Relaxed structures: LaTaO4

Films of LaTaO4 with (010) faces were cut to different thicknesses. Each has the bulk's composition, and bare surfaces. Indices refer to the conventional cell of the ordered crystal (Cmc21). The in-plane lattice was held at the bulk's, and all atoms relaxed.

The (010) surface of LaTaO4 (Cmc21), 7.3 Å film, relaxed in PBEsol (VASP):
12
Lattice="3.9445 0 0 0 5.5996 0 0 0 18.8629" pbc="T T F"
O 0 0.3 6.607
O 0 3.204 7.053
La 1.972 4.627 7.449
Ta 0 1.597 8.012
O 1.972 1.439 8.201
O 0 5.26 9.046
O 0 2.46 9.816
O 1.972 4.238 10.662
Ta 0 4.397 10.851
La 1.972 1.827 11.414
O 0 0.404 11.81
O 0 3.099 12.256

The (010) surface of LaTaO4 (Cmc21), 14.7 Å film, relaxed in PBEsol (VASP):
24
Lattice="3.9445 0 0 0 5.5996 0 0 0 26.2012" pbc="T T F"
O 0 0.359 6.608
O 0 3.265 7.09
La 1.972 4.714 7.357
O 1.972 1.467 8.129
Ta 0 1.656 8.05
O 0 5.31 9.046
O 0 2.437 9.872
O 1.972 4.177 10.654
Ta 0 4.318 10.706
O 0 0.222 11.9
La 1.972 1.773 11.947
O 0 3.155 12.362
O 1.972 0.356 13.839
O 1.972 3.022 14.301
La 0 4.573 14.254
O 0 1.377 15.547
Ta 1.972 1.518 15.495
O 1.972 5.237 16.329
O 1.972 2.51 17.155
O 0 4.266 18.072
Ta 1.972 4.455 18.151
La 0 1.914 18.844
O 1.972 0.465 19.112
O 1.972 3.159 19.593

The (010) surface of LaTaO4 (Cmc21), 22.0 Å film, relaxed in PBEsol (VASP):
36
Lattice="3.9445 0 0 0 5.5996 0 0 0 33.5394" pbc="T T F"
O 0 0.372 6.607
O 0 3.278 7.088
La 1.972 4.726 7.36
Ta 0 1.669 8.048
O 1.972 1.481 8.129
O 0 5.323 9.044
O 0 2.451 9.87
O 1.972 4.192 10.653
Ta 0 4.329 10.704
O 0 0.238 11.896
La 1.972 1.789 11.952
O 0 3.172 12.363
O 1.972 0.391 13.84
La 0 4.63 14.239
O 1.972 3.069 14.347
O 0 1.372 15.482
Ta 1.972 1.56 15.512
O 1.972 5.236 16.313
O 1.972 2.436 17.226
Ta 1.972 4.36 18.027
O 0 4.172 18.057
O 1.972 0.269 19.193
La 0 1.831 19.301
O 1.972 3.191 19.7
O 0 0.372 21.177
O 0 3.038 21.644
La 1.972 4.589 21.588
Ta 0 1.529 22.835
O 1.972 1.392 22.887
O 0 5.251 23.669
O 0 2.524 24.495
O 1.972 4.281 25.41
Ta 0 4.468 25.492
La 1.972 1.926 26.179
O 0 0.479 26.451
O 0 3.172 26.933
